Relaxed structures: Ti5Ge2Si

One point defect at a time was put into Ti5Ge2Si: Ge-on-Ti antisite (14-fold site); Si-on-Ti antisite (11-fold site); Ti-on-Ge antisite. The perfect cell has 32 atoms. Its lattice was held, and the atoms relaxed.

A neutral Ge-on-Ti antisite (14-fold site) in Ti5Ge2Si (Fmmm), 32-atom cell, relaxed in r2SCAN:
{"group": "C2/m", "cell": {"a": 9.35, "b": 11.579, "c": 9.35, "beta": 90.0}, "sites": [["Ge", "2a", 0, 0, 0], ["Ge", "4i", 0.1129, 0.5, 0.7508], ["Ge", "4i", 0.1179, 0, 0.2574], ["Ge", "4i", 0.2426, 0.5, 0.1189], ["Ge", "4i", 0.2494, 0, 0.6118], ["Si", "4g", 0, 0.2669, 0], ["Si", "4h", 0, 0.2495, 0.5], ["Ti", "2b", 0, 0.5, 0], ["Ti", "2c", 0, 0, 0.5], ["Ti", "2d", 0, 0.5, 0.5], ["Ti", "8j", 0.0856, 0.1543, 0.7542], ["Ti", "8j", 0.0871, 0.3452, 0.2507], ["Ti", "8j", 0.2455, 0.1545, 0.0847], ["Ti", "8j", 0.2495, 0.3445, 0.5889]]}

A neutral Ge-on-Ti antisite (14-fold site) in Ti5Ge2Si (Fmmm), 32-atom cell, relaxed in PBEsol:
{"group": "C2/m", "cell": {"a": 9.305, "b": 11.419, "c": 9.305, "beta": 90.0}, "sites": [["Ge", "2a", 0, 0, 0], ["Ge", "4i", 0.112, 0.5, 0.7509], ["Ge", "4i", 0.1176, 0, 0.2573], ["Ge", "4i", 0.2422, 0.5, 0.1182], ["Ge", "4i", 0.2496, 0, 0.6113], ["Si", "4g", 0, 0.2652, 0], ["Si", "4h", 0, 0.2496, 0.5], ["Ti", "2b", 0, 0.5, 0], ["Ti", "2c", 0, 0, 0.5], ["Ti", "2d", 0, 0.5, 0.5], ["Ti", "8j", 0.0864, 0.1545, 0.7533], ["Ti", "8j", 0.0875, 0.3443, 0.2503], ["Ti", "8j", 0.247, 0.1547, 0.0853], ["Ti", "8j", 0.2495, 0.344, 0.5893]]}

A neutral Si-on-Ti antisite (11-fold site) in Ti5Ge2Si (Fmmm), 32-atom cell, relaxed in r2SCAN:
32
Lattice="-3.3059 -3.3059 -5.7893 -3.3059 -3.3059 5.7893 -6.6117 6.6117 0" pbc="T T T"
Ti -4.413 -1.068 -4.039
Ti -8.862 1.084 -3.997
Si -6.612 0.012 -2.89
Si -9.87 3.335 -2.896
Ti -2.228 -0.98 -1.884
Ti -5.5 -2.218 -1.795
Ti -8.841 -1.044 -1.794
Ti -10.931 1.07 -1.792
Ti -7.654 2.22 -1.79
Ti -4.499 1.055 -1.649
Ge -7.52 -2.437 -0.109
Ge -7.532 4.227 -0.051
Ge -5.692 -4.214 -0.025
Ge -10.812 -0.906 0.011
Ge -8.969 0.895 0.001
Ge -2.406 0.906 -0.04
Ti -9.898 3.293 0.014
Ge -4.209 -0.972 0.139
Ti -6.579 -0.042 0.128
Ge -5.736 2.418 0.062
Ti -8.826 -1.095 1.786
Ti -2.104 -1.035 1.765
Ti -10.929 1.039 1.778
Ti -4.317 1.148 1.793
Ti -7.691 2.242 1.791
Si -6.29 -2.165 2.131
Si -9.821 3.269 2.906
Si -6.699 0.09 2.982
Ti -4.406 -1.128 3.843
Ti -8.853 1.071 4.043
Ti -3.312 -3.288 5.735
Ti -6.612 -0.011 5.775

A neutral Si-on-Ti antisite (11-fold site) in Ti5Ge2Si (Fmmm), 32-atom cell, relaxed in PBEsol:
32
Lattice="-3.2897 -3.2897 -5.7095 -3.2897 -3.2897 5.7095 -6.5793 6.5793 0" pbc="T T T"
Ti -4.388 -1.056 -3.977
Ti -8.819 1.078 -3.936
Si -9.821 3.322 -2.856
Si -6.575 0.018 -2.844
Ti -5.462 -2.201 -1.77
Ti -8.812 -1.029 -1.786
Ti -2.223 -0.982 -1.846
Ti -10.887 1.066 -1.77
Ti -7.617 2.218 -1.771
Ti -4.461 1.042 -1.629
Ge -7.497 -2.422 -0.131
Ge -5.664 -4.186 -0.023
Ge -10.763 -0.903 0.012
Ge -8.927 0.891 -0.001
Ge -2.394 0.901 -0.035
Ti -9.844 3.273 0.001
Ti -3.296 3.278 -0.009
Ge -7.494 4.211 -0.042
Ti -6.553 -0.038 0.102
Ge -5.707 2.405 0.058
Ge -4.207 -0.983 0.184
Ti -8.772 -1.096 1.753
Ti -2.098 -1.026 1.754
Ti -10.877 1.039 1.759
Ti -4.296 1.146 1.779
Ti -7.656 2.234 1.77
Si -6.21 -2.193 2.083
Si -6.665 0.08 2.936
Si -9.788 3.26 2.863
Ti -4.382 -1.119 3.783
Ti -8.813 1.069 3.977
Ti -3.294 -3.27 5.67

A neutral Ti-on-Ge antisite in Ti5Ge2Si (Fmmm), 32-atom cell, relaxed in r2SCAN:
{"group": "Amm2", "cell": {"a": 9.35, "b": 11.579, "c": 9.35}, "sites": [["Ge", "2a", 0, 0, 0.1102], ["Ge", "2b", 0.5, 0, 0.6139], ["Ge", "2b", 0.5, 0, 0.8871], ["Ge", "4c", 0.1376, 0, 0.7506], ["Ge", "4c", 0.3627, 0, 0.252], ["Si", "8f", 0.2523, 0.2498, 0.9995], ["Ti", "2a", 0, 0, 0.3869], ["Ti", "4c", 0.2492, 0, 0.5016], ["Ti", "4c", 0.2505, 0, 0.0008], ["Ti", "4d", 0, 0.1567, 0.5955], ["Ti", "4d", 0, 0.1596, 0.9078], ["Ti", "4e", 0.5, 0.1528, 0.0891], ["Ti", "4e", 0.5, 0.1554, 0.4122], ["Ti", "8f", 0.1612, 0.1558, 0.2468], ["Ti", "8f", 0.3377, 0.1546, 0.7494]]}

A neutral Ti-on-Ge antisite in Ti5Ge2Si (Fmmm), 32-atom cell, relaxed in PBEsol:
{"group": "Amm2", "cell": {"a": 9.305, "b": 11.419, "c": 9.305}, "sites": [["Ge", "2a", 0, 0, 0.1108], ["Ge", "2b", 0.5, 0, 0.613], ["Ge", "2b", 0.5, 0, 0.8869], ["Ge", "4c", 0.1377, 0, 0.7505], ["Ge", "4c", 0.3628, 0, 0.2514], ["Si", "8f", 0.2521, 0.2496, 0.9995], ["Ti", "2a", 0, 0, 0.3892], ["Ti", "4c", 0.2488, 0, 0.5011], ["Ti", "4c", 0.2505, 0, 0.0005], ["Ti", "4d", 0, 0.1586, 0.5968], ["Ti", "4d", 0, 0.1597, 0.9079], ["Ti", "4e", 0.5, 0.1533, 0.0885], ["Ti", "4e", 0.5, 0.156, 0.4115], ["Ti", "8f", 0.161, 0.1557, 0.2473], ["Ti", "8f", 0.3378, 0.1551, 0.7491]]}
